Relaxed structures: IrCo

Films of IrCo with (11-20) faces were cut to different thicknesses. Each has the bulk's composition, and bare surfaces. Indices refer to the conventional cell of the ordered crystal (R-3m). On the cubic axes of the simpler crystal in which Co and Ir aren't told apart, (11-20) is of the type {110}. The in-plane lattice was held at the bulk's, and all atoms relaxed.

IrCo (R-3m), spin-polarized, relaxed in LDA (VASP):
{"group": "R-3m", "cell": {"a": 2.616, "c": 12.308}, "sites": [["Co", "3b", 0, 0, 0.5], ["Ir", "3a", 0, 0, 0]]}

The (11-20) surface of IrCo (R-3m), 5.2 Å film, spin-polarized, relaxed in LDA (VASP):
8
Lattice="4.3717 -0.0001 0 -1.5651 4.2519 0 0 0 16.9236" pbc="T T F"
Ir -0.783 2.126 6.648
Co 2.186 0 6.684
Ir 0 0 7.657
Co 1.403 2.126 7.779
Co 2.186 0 9.145
Ir -0.783 2.126 9.267
Co 1.403 2.126 10.239
Ir 0 0 10.276

The (11-20) surface of IrCo (R-3m), 6.5 Å film, spin-polarized, relaxed in LDA (VASP):
10
Lattice="4.3717 -0.0001 0 -1.5651 4.2519 0 0 0 18.2315" pbc="T T F"
Ir -0.783 2.126 6.586
Co 2.186 0 6.7
Ir 0 0 7.748
Co 1.403 2.126 7.778
Co 2.186 0 9.116
Ir -0.783 2.126 9.116
Ir 0 0 10.484
Co 1.403 2.126 10.454
Co 2.186 0 11.532
Ir -0.783 2.126 11.646

The (11-20) surface of IrCo (R-3m), 7.8 Å film, spin-polarized, relaxed in LDA (VASP):
12
Lattice="4.3717 -0.0001 0 -1.5651 4.2519 0 0 0 19.5394" pbc="T T F"
Ir -0.783 2.126 6.573
Co 2.186 0 6.734
Ir 0 0 7.785
Co 1.403 2.126 7.786
Ir -0.783 2.126 9.097
Co 2.186 0 9.153
Ir 0 0 10.442
Co 1.403 2.126 10.386
Co 2.186 0 11.753
Ir -0.783 2.126 11.754
Co 1.403 2.126 12.806
Ir 0 0 12.967

The (11-20) surface of IrCo (R-3m), 9.2 Å film, spin-polarized, relaxed in LDA (VASP):
14
Lattice="4.3717 -0.0001 0 -1.5651 4.2519 0 0 0 20.8473" pbc="T T F"
Ir -0.783 2.126 6.572
Co 2.186 0 6.714
Ir 0 0 7.762
Co 1.403 2.126 7.794
Co 2.186 0 9.147
Ir -0.783 2.126 9.129
Ir 0 0 10.424
Co 1.403 2.126 10.424
Co 2.186 0 11.7
Ir -0.783 2.126 11.718
Ir 0 0 13.085
Co 1.403 2.126 13.053
Co 2.186 0 14.134
Ir -0.783 2.126 14.275
